Computed properties of ScTaS2Te2 (P3m1)

The starting structure is that of MoS2 (P6_3/mmc), with half of the S replaced by Te and Mo replaced by equal parts of Sc and Ta in one ordered arrangement.

Structure relaxed by PBE+D3(BJ) in the program VASP.

Computing times, on virtual CPUs of a shared server
Method | k-points | One run
PBE+D3(BJ) (VASP) | 13×13×3 | not given
MS2 (GPAW) | 13×13×3 | 11 min on 4 CPUs
One run is the wall time to compute the 6-atom cell from scratch, at fixed geometry with those k-points, plus any analysis of its bands, orbitals and charges, which differs between methods.

The density of states is a broadened average over interpolated bands, and can be 20% or more from the value at the Fermi level itself. The formation energy's elemental references include the S8 molecule. The k-mesh alone can make changes of about 3% in the density of states, so its trend here is hardly resolved.

Property | PBE+D3(BJ)
Formation energy (eV/atom) | −0.950
Volume per atom (Å³) | 23.46
Density of states at E_F (states/eV per atom) | 0.67

It has no band gap in PBE+D3(BJ), and the states at the Fermi level are mainly Ta d and Te p.

The crystal is trigonal (P3m1). Its primitive cell in POSCAR format:
ScTaS2Te2
1.0
3.5013 0 0
-1.7506 3.0322 0
0 0 13.26
S Sc Te Ta
2 1 2 1
Direct
0 0 0.6329
0.6667 0.3333 0.1192
0 0 0.2234
0.6667 0.3333 0.3971
0 0 0.8872
0.6667 0.3333 0.7402